Relaxed structures: TaV2

Superlattices of TaV2 and ZrV2 were built with (001) interfaces. Each has n planes of Ta and then n of Zr, and n was varied. Each stands free: its atoms and lattice relaxed, so the two kinds of layer share one in-plane lattice. The two pure crystals are given unstrained, in the same structure.

TaV2 (Fd-3m), relaxed in PBEsol (our DFT code):
{"group": "Fd-3m", "origin": 2, "cell": {"a": 7.051}, "sites": [["Ta", "8a", 0.125, 0.125, 0.125], ["V", "16d", 0, 0, 0.5]]}

TaV2 (Fd-3m), relaxed in LDA (Quantum ESPRESSO):
{"group": "Fd-3m", "origin": 2, "cell": {"a": 6.981}, "sites": [["Ta", "8a", 0.125, 0.125, 0.125], ["V", "16d", 0, 0, 0.5]]}

TaV2 (Fd-3m), relaxed in vdW-DF3-opt1 (Quantum ESPRESSO):
{"group": "Fd-3m", "origin": 2, "cell": {"a": 7.056}, "sites": [["Ta", "8a", 0.125, 0.125, 0.125], ["V", "16d", 0, 0, 0.5]]}

TaV2 (Fd-3m), relaxed in HSE06 (our DFT code):
{"group": "Fd-3m", "origin": 2, "cell": {"a": 7.074}, "sites": [["Ta", "8a", 0.125, 0.125, 0.125], ["V", "16d", 0, 0, 0.5]]}

TaV2 (Fd-3m), relaxed in vdW-DF2 (SIESTA):
{"group": "Fd-3m", "origin": 2, "cell": {"a": 7.249}, "sites": [["Ta", "8a", 0.125, 0.125, 0.125], ["V", "16d", 0, 0, 0.5]]}

ZrTaV4 (F-43m), 1 + 1 superlattice, relaxed in LDA (Quantum ESPRESSO):
{"group": "F-43m", "cell": {"a": 7.079}, "sites": [["Ta", "4b", 0, 0, 0.5], ["V", "16e", 0.1251, 0.1251, 0.8749], ["Zr", "4c", 0.25, 0.25, 0.25]]}

ZrTaV4 (F-43m), 1 + 1 superlattice, relaxed in vdW-DF3-opt1 (Quantum ESPRESSO):
{"group": "F-43m", "cell": {"a": 7.156}, "sites": [["Ta", "4b", 0, 0, 0.5], ["V", "16e", 0.125, 0.125, 0.125], ["Zr", "4d", 0.25, 0.25, 0.75]]}

ZrTaV4 (F-43m), 1 + 1 superlattice, relaxed in r2SCAN (our DFT code):
{"group": "F-43m", "cell": {"a": 7.212}, "sites": [["Ta", "4b", 0, 0, 0.5], ["V", "16e", 0.1249, 0.1249, 0.8751], ["Zr", "4c", 0.25, 0.25, 0.25]]}

ZrTaV4 (F-43m), 1 + 1 superlattice, relaxed in HSE06 (our DFT code):
{"group": "F-43m", "cell": {"a": 7.178}, "sites": [["Ta", "4b", 0, 0, 0.5], ["V", "16e", 0.1243, 0.1243, 0.8757], ["Zr", "4c", 0.25, 0.25, 0.25]]}

ZrTaV4 (F-43m), 1 + 1 superlattice, relaxed in vdW-DF2 (SIESTA):
{"group": "F-43m", "cell": {"a": 7.369}, "sites": [["Ta", "4b", 0, 0, 0.5], ["V", "16e", 0.125, 0.125, 0.875], ["Zr", "4c", 0.25, 0.25, 0.25]]}

ZrTaV4 (Pmma), 2 + 2 superlattice, relaxed in r2SCAN (our DFT code):
{"group": "Pmma", "cell": {"a": 4.992, "b": 5.229, "c": 7.218}, "sites": [["Ta", "2f", 0.25, 0.5, 0.8769], ["V", "2a", 0, 0, 0], ["V", "2d", 0, 0.5, 0.5], ["V", "4k", 0.25, 0.2605, 0.2345], ["Zr", "2e", 0.25, 0, 0.6278]]}

ZrTaV4 (Pmma), 2 + 2 superlattice, relaxed in HSE06 (our DFT code):
{"group": "Pmma", "cell": {"a": 4.921, "b": 5.29, "c": 7.173}, "sites": [["Ta", "2f", 0.25, 0.5, 0.8743], ["V", "2a", 0, 0, 0], ["V", "2d", 0, 0.5, 0.5], ["V", "4k", 0.25, 0.2611, 0.2291], ["Zr", "2e", 0.25, 0, 0.6265]]}

ZrV2 (Fd-3m), relaxed in PBEsol (our DFT code):
{"group": "Fd-3m", "origin": 2, "cell": {"a": 7.255}, "sites": [["V", "16d", 0, 0, 0.5], ["Zr", "8a", 0.125, 0.125, 0.125]]}

ZrV2 (Fd-3m), relaxed in LDA (Quantum ESPRESSO):
{"group": "Fd-3m", "origin": 2, "cell": {"a": 7.182}, "sites": [["V", "16d", 0, 0, 0.5], ["Zr", "8a", 0.125, 0.125, 0.125]]}

ZrV2 (Fd-3m), relaxed in HSE06 (our DFT code):
{"group": "Fd-3m", "origin": 2, "cell": {"a": 7.287}, "sites": [["V", "16d", 0, 0, 0.5], ["Zr", "8a", 0.125, 0.125, 0.125]]}

ZrV2 (Fd-3m), relaxed in vdW-DF2 (SIESTA):
{"group": "Fd-3m", "origin": 2, "cell": {"a": 7.493}, "sites": [["V", "16d", 0, 0, 0.5], ["Zr", "8a", 0.125, 0.125, 0.125]]}
